Relaxed structures: Hf2Rh

In Hf2Rh, one Hf atom in 16 (6-fold site) was replaced by Ti, Nb or Ta. All runs used one cell of 24 atoms, in which the atoms and the lattice relaxed.

Hf2Rh (Fd-3m), relaxed in HSE12s:
{"group": "Fd-3m", "origin": 2, "cell": {"a": 12.326}, "sites": [["Hf", "16c", 0, 0, 0], ["Hf", "48f", 0.0607, 0.375, 0.875], ["Rh", "32e", 0.0271, 0.0271, 0.2229]]}

Ti substituting for Hf (6-fold site) in Hf2Rh (Fd-3m), 1 in 16, relaxed in r2SCAN:
{"group": "R-3m", "cell": {"a": 8.606, "c": 21.475}, "sites": [["Hf", "9d", 0, 0.5, 0.5], ["Hf", "18h", 0.0806, 0.5403, 0.3541], ["Hf", "18h", 0.0863, 0.5432, 0.1034], ["Rh", "6c", 0, 0, 0.2228], ["Rh", "18h", 0.0844, 0.5422, 0.7573], ["Ti", "3a", 0, 0, 0]]}

Ti substituting for Hf (6-fold site) in Hf2Rh (Fd-3m), 1 in 16, relaxed in PBEsol:
{"group": "R-3m", "cell": {"a": 8.539, "c": 21.266}, "sites": [["Hf", "9d", 0, 0.5, 0.5], ["Hf", "18h", 0.0801, 0.54, 0.3541], ["Hf", "18h", 0.0858, 0.5429, 0.1037], ["Rh", "6c", 0, 0, 0.2214], ["Rh", "18h", 0.0883, 0.5442, 0.7577], ["Ti", "3a", 0, 0, 0]]}

Ti substituting for Hf (6-fold site) in Hf2Rh (Fd-3m), 1 in 16, relaxed in HSE06:
{"group": "R-3m", "cell": {"a": 8.613, "c": 21.54}, "sites": [["Hf", "9d", 0, 0.5, 0.5], ["Hf", "18h", 0.0806, 0.5403, 0.3541], ["Hf", "18h", 0.0868, 0.5434, 0.1031], ["Rh", "6c", 0, 0, 0.2236], ["Rh", "18h", 0.083, 0.5415, 0.7568], ["Ti", "3a", 0, 0, 0]]}

Ti substituting for Hf (6-fold site) in Hf2Rh (Fd-3m), 1 in 16, relaxed in HSE12s:
{"group": "R-3m", "cell": {"a": 8.614, "c": 21.538}, "sites": [["Hf", "9d", 0, 0.5, 0.5], ["Hf", "18h", 0.0807, 0.5404, 0.3541], ["Hf", "18h", 0.087, 0.5435, 0.103], ["Rh", "6c", 0, 0, 0.224], ["Rh", "18h", 0.0813, 0.5407, 0.7567], ["Ti", "3a", 0, 0, 0]]}

Nb substituting for Hf (6-fold site) in Hf2Rh (Fd-3m), 1 in 16, relaxed in r2SCAN:
{"group": "R-3m", "cell": {"a": 8.645, "c": 21.419}, "sites": [["Hf", "9d", 0, 0.5, 0.5], ["Hf", "18h", 0.0825, 0.5413, 0.354], ["Hf", "18h", 0.086, 0.543, 0.1038], ["Nb", "3a", 0, 0, 0], ["Rh", "6c", 0, 0, 0.2232], ["Rh", "18h", 0.0827, 0.5414, 0.7583]]}

Nb substituting for Hf (6-fold site) in Hf2Rh (Fd-3m), 1 in 16, relaxed in PBEsol:
{"group": "R-3m", "cell": {"a": 8.571, "c": 21.232}, "sites": [["Hf", "9d", 0, 0.5, 0.5], ["Hf", "18h", 0.0814, 0.5407, 0.354], ["Hf", "18h", 0.0855, 0.5428, 0.1039], ["Nb", "3a", 0, 0, 0], ["Rh", "6c", 0, 0, 0.2218], ["Rh", "18h", 0.0859, 0.5429, 0.7591]]}

Nb substituting for Hf (6-fold site) in Hf2Rh (Fd-3m), 1 in 16, relaxed in HSE06:
{"group": "R-3m", "cell": {"a": 8.651, "c": 21.485}, "sites": [["Hf", "9d", 0, 0.5, 0.5], ["Hf", "18h", 0.083, 0.5415, 0.3541], ["Hf", "18h", 0.0863, 0.5432, 0.1035], ["Nb", "3a", 0, 0, 0], ["Rh", "6c", 0, 0, 0.2241], ["Rh", "18h", 0.0816, 0.5408, 0.7574]]}

Nb substituting for Hf (6-fold site) in Hf2Rh (Fd-3m), 1 in 16, relaxed in HSE12s:
{"group": "R-3m", "cell": {"a": 8.651, "c": 21.475}, "sites": [["Hf", "9d", 0, 0.5, 0.5], ["Hf", "18h", 0.0832, 0.5416, 0.3539], ["Hf", "18h", 0.0864, 0.5432, 0.1035], ["Nb", "3a", 0, 0, 0], ["Rh", "6c", 0, 0, 0.2244], ["Rh", "18h", 0.0804, 0.5402, 0.7572]]}

Ta substituting for Hf (6-fold site) in Hf2Rh (Fd-3m), 1 in 16, relaxed in r2SCAN:
{"group": "R-3m", "cell": {"a": 8.633, "c": 21.466}, "sites": [["Hf", "9d", 0, 0.5, 0.5], ["Hf", "18h", 0.0822, 0.5411, 0.354], ["Hf", "18h", 0.086, 0.543, 0.1038], ["Rh", "6c", 0, 0, 0.2235], ["Rh", "18h", 0.0843, 0.5422, 0.7577], ["Ta", "3a", 0, 0, 0]]}

Ta substituting for Hf (6-fold site) in Hf2Rh (Fd-3m), 1 in 16, relaxed in PBEsol:
{"group": "R-3m", "cell": {"a": 8.57, "c": 21.242}, "sites": [["Hf", "9d", 0, 0.5, 0.5], ["Hf", "18h", 0.0814, 0.5407, 0.3541], ["Hf", "18h", 0.0855, 0.5427, 0.104], ["Rh", "6c", 0, 0, 0.2219], ["Rh", "18h", 0.0868, 0.5434, 0.7586], ["Ta", "3a", 0, 0, 0]]}

Ta substituting for Hf (6-fold site) in Hf2Rh (Fd-3m), 1 in 16, relaxed in HSE06:
{"group": "R-3m", "cell": {"a": 8.641, "c": 21.538}, "sites": [["Hf", "9d", 0, 0.5, 0.5], ["Hf", "18h", 0.0827, 0.5414, 0.354], ["Hf", "18h", 0.0863, 0.5432, 0.1035], ["Rh", "6c", 0, 0, 0.2245], ["Rh", "18h", 0.0831, 0.5415, 0.7571], ["Ta", "3a", 0, 0, 0]]}

Ta substituting for Hf (6-fold site) in Hf2Rh (Fd-3m), 1 in 16, relaxed in HSE12s:
{"group": "R-3m", "cell": {"a": 8.642, "c": 21.53}, "sites": [["Hf", "9d", 0, 0.5, 0.5], ["Hf", "18h", 0.0829, 0.5414, 0.3539], ["Hf", "18h", 0.0864, 0.5432, 0.1035], ["Rh", "6c", 0, 0, 0.2248], ["Rh", "18h", 0.0819, 0.541, 0.7569], ["Ta", "3a", 0, 0, 0]]}
